Relaxed structures: SiGe

Biaxial strain was applied to SiGe in the (0001) plane. Positive strain is tensile. The atoms and the rest of the lattice relaxed, so that the only stress is the imposed one.

SiGe (P-6m2), relaxed in OFR2 (VASP):
{"group": "P-6m2", "cell": {"a": 3.892, "c": 6.426}, "sites": [["Ge", "2i", "2/3", "1/3", 0.1911], ["Si", "2g", 0, 0, 0.3167]]}

SiGe (P-6m2), -0.5% biaxial strain in the (0001) plane, relaxed in r2SCAN (VASP):
{"group": "P-6m2", "cell": {"a": 3.886, "c": 6.461}, "sites": [["Ge", "2i", "2/3", "1/3", 0.1907], ["Si", "2g", 0, 0, 0.3171]]}

SiGe (P-6m2), -0.5% biaxial strain in the (0001) plane, relaxed in PBEsol (Quantum ESPRESSO):
{"group": "P-6m2", "cell": {"a": 3.883, "c": 6.452}, "sites": [["Ge", "2i", "2/3", "1/3", 0.1907], ["Si", "2g", 0, 0, 0.3171]]}

SiGe (P-6m2), -0.5% biaxial strain in the (0001) plane, relaxed in LDA (GPAW):
{"group": "P-6m2", "cell": {"a": 3.864, "c": 6.418}, "sites": [["Ge", "2i", "2/3", "1/3", 0.1904], ["Si", "2g", 0, 0, 0.317]]}

SiGe (P-6m2), -0.5% biaxial strain in the (0001) plane, relaxed in OFR2 (VASP):
{"group": "P-6m2", "cell": {"a": 3.872, "c": 6.436}, "sites": [["Ge", "2i", "2/3", "1/3", 0.1906], ["Si", "2g", 0, 0, 0.3171]]}

SiGe (P-6m2), -0.5% biaxial strain in the (0001) plane, relaxed in HSE06 (VASP):
{"group": "P-6m2", "cell": {"a": 3.888, "c": 6.46}, "sites": [["Ge", "2i", "2/3", "1/3", 0.1908], ["Si", "2g", 0, 0, 0.3172]]}

SiGe (P-6m2), +0.5% biaxial strain in the (0001) plane, relaxed in r2SCAN (VASP):
{"group": "P-6m2", "cell": {"a": 3.925, "c": 6.444}, "sites": [["Ge", "2i", "2/3", "1/3", 0.1915], ["Si", "2g", 0, 0, 0.3164]]}

SiGe (P-6m2), +0.5% biaxial strain in the (0001) plane, relaxed in PBEsol (Quantum ESPRESSO):
{"group": "P-6m2", "cell": {"a": 3.922, "c": 6.432}, "sites": [["Ge", "2i", "2/3", "1/3", 0.1917], ["Si", "2g", 0, 0, 0.3163]]}

SiGe (P-6m2), +0.5% biaxial strain in the (0001) plane, relaxed in LDA (GPAW):
{"group": "P-6m2", "cell": {"a": 3.903, "c": 6.397}, "sites": [["Ge", "2i", "2/3", "1/3", 0.1914], ["Si", "2g", 0, 0, 0.3162]]}

SiGe (P-6m2), +0.5% biaxial strain in the (0001) plane, relaxed in OFR2 (VASP):
{"group": "P-6m2", "cell": {"a": 3.911, "c": 6.416}, "sites": [["Ge", "2i", "2/3", "1/3", 0.1916], ["Si", "2g", 0, 0, 0.3163]]}

SiGe (P-6m2), +0.5% biaxial strain in the (0001) plane, relaxed in HSE06 (VASP):
{"group": "P-6m2", "cell": {"a": 3.927, "c": 6.442}, "sites": [["Ge", "2i", "2/3", "1/3", 0.1917], ["Si", "2g", 0, 0, 0.3165]]}

SiGe (P-6m2), +1% biaxial strain in the (0001) plane, relaxed in r2SCAN (VASP):
{"group": "P-6m2", "cell": {"a": 3.945, "c": 6.437}, "sites": [["Ge", "2i", "2/3", "1/3", 0.1919], ["Si", "2g", 0, 0, 0.3161]]}

SiGe (P-6m2), +1% biaxial strain in the (0001) plane, relaxed in PBEsol (Quantum ESPRESSO):
{"group": "P-6m2", "cell": {"a": 3.941, "c": 6.423}, "sites": [["Ge", "2i", "2/3", "1/3", 0.1922], ["Si", "2g", 0, 0, 0.3159]]}

SiGe (P-6m2), +1% biaxial strain in the (0001) plane, relaxed in LDA (GPAW):
{"group": "P-6m2", "cell": {"a": 3.922, "c": 6.387}, "sites": [["Ge", "2i", "2/3", "1/3", 0.1919], ["Si", "2g", 0, 0, 0.3158]]}

SiGe (P-6m2), +1% biaxial strain in the (0001) plane, relaxed in OFR2 (VASP):
{"group": "P-6m2", "cell": {"a": 3.93, "c": 6.406}, "sites": [["Ge", "2i", "2/3", "1/3", 0.192], ["Si", "2g", 0, 0, 0.3159]]}

SiGe (P-6m2), +1% biaxial strain in the (0001) plane, relaxed in HSE06 (VASP):
{"group": "P-6m2", "cell": {"a": 3.947, "c": 6.433}, "sites": [["Ge", "2i", "2/3", "1/3", 0.1921], ["Si", "2g", 0, 0, 0.3161]]}

SiGe (P-6m2), +1% biaxial strain in the (0001) plane, other dimensions held, relaxed in r2SCAN (VASP):
{"group": "P-6m2", "cell": {"a": 3.945, "c": 6.452}, "sites": [["Ge", "2i", "2/3", "1/3", 0.1918], ["Si", "2g", 0, 0, 0.3163]]}

SiGe (P-6m2), +1% biaxial strain in the (0001) plane, other dimensions held, relaxed in PBEsol (Quantum ESPRESSO):
{"group": "P-6m2", "cell": {"a": 3.941, "c": 6.442}, "sites": [["Ge", "2i", "2/3", "1/3", 0.192], ["Si", "2g", 0, 0, 0.3161]]}

SiGe (P-6m2), +1% biaxial strain in the (0001) plane, other dimensions held, relaxed in LDA (GPAW):
{"group": "P-6m2", "cell": {"a": 3.922, "c": 6.407}, "sites": [["Ge", "2i", "2/3", "1/3", 0.1917], ["Si", "2g", 0, 0, 0.316]]}

SiGe (P-6m2), +1% biaxial strain in the (0001) plane, other dimensions held, relaxed in OFR2 (VASP):
{"group": "P-6m2", "cell": {"a": 3.93, "c": 6.426}, "sites": [["Ge", "2i", "2/3", "1/3", 0.1918], ["Si", "2g", 0, 0, 0.3161]]}

SiGe (P-6m2), +1% biaxial strain in the (0001) plane, other dimensions held, relaxed in HSE06 (VASP):
{"group": "P-6m2", "cell": {"a": 3.947, "c": 6.45}, "sites": [["Ge", "2i", "2/3", "1/3", 0.192], ["Si", "2g", 0, 0, 0.3163]]}
